Relaxed structures: GaTaO4

In GaTaO4, every Ga atom was replaced by Al or Lu. Each began in the structure of GaTaO4, and the atoms and the lattice relaxed within its symmetry.

GaTaO4 (P2/c), relaxed in r2SCAN (our DFT code):
{"group": "P2/c", "cell": {"a": 4.594, "b": 5.575, "c": 4.966, "beta": 90.53}, "sites": [["Ga", "2e", 0, 0.1617, 0.75], ["O", "4g", 0.229, 0.1139, 0.4206], ["O", "4g", 0.2718, 0.386, 0.9194], ["Ta", "2f", 0.5, 0.3203, 0.25]]}

GaTaO4 (P2/c), relaxed in LDA (VASP):
{"group": "P2/c", "cell": {"a": 4.569, "b": 5.529, "c": 4.937, "beta": 90.73}, "sites": [["Ga", "2e", 0, 0.1614, 0.75], ["O", "4g", 0.2287, 0.1126, 0.4219], ["O", "4g", 0.2709, 0.3873, 0.9179], ["Ta", "2f", 0.5, 0.3206, 0.25]]}

LuTaO4 (P2/c), relaxed in r2SCAN (our DFT code):
{"group": "P2/c", "cell": {"a": 5.055, "b": 5.425, "c": 5.233, "beta": 96.06}, "sites": [["Lu", "2e", 0, 0.2311, 0.75], ["O", "4g", 0.2476, 0.0831, 0.095], ["O", "4g", 0.2668, 0.4328, 0.4989], ["Ta", "2f", 0.5, 0.3032, 0.25]]}

LuTaO4 (P2/c), relaxed in LDA (VASP):
{"group": "P2/c", "cell": {"a": 5.022, "b": 5.299, "c": 5.191, "beta": 96.32}, "sites": [["Lu", "2e", 0, 0.2355, 0.75], ["O", "4g", 0.2478, 0.072, 0.0924], ["O", "4g", 0.2624, 0.4418, 0.4891], ["Ta", "2f", 0.5, 0.2992, 0.25]]}

LuTaO4 (P2/c), held on the lattice of GaTaO4, relaxed in r2SCAN (our DFT code):
{"group": "P2/c", "cell": {"a": 4.594, "b": 5.575, "c": 4.966, "beta": 90.53}, "sites": [["Lu", "2e", 0, 0.227, 0.75], ["O", "4g", 0.2513, 0.0792, 0.4253], ["O", "4g", 0.2539, 0.4462, 0.0057], ["Ta", "2f", 0.5, 0.2876, 0.25]]}

LuTaO4 (P2/c), held on the lattice of GaTaO4, relaxed in PBEsol (our DFT code):
{"group": "P2/c", "cell": {"a": 4.597, "b": 5.575, "c": 4.966, "beta": 90.51}, "sites": [["Lu", "2e", 0, 0.225, 0.75], ["O", "4g", 0.2511, 0.0797, 0.4244], ["O", "4g", 0.2538, 0.4468, 0.0021], ["Ta", "2f", 0.5, 0.2902, 0.25]]}
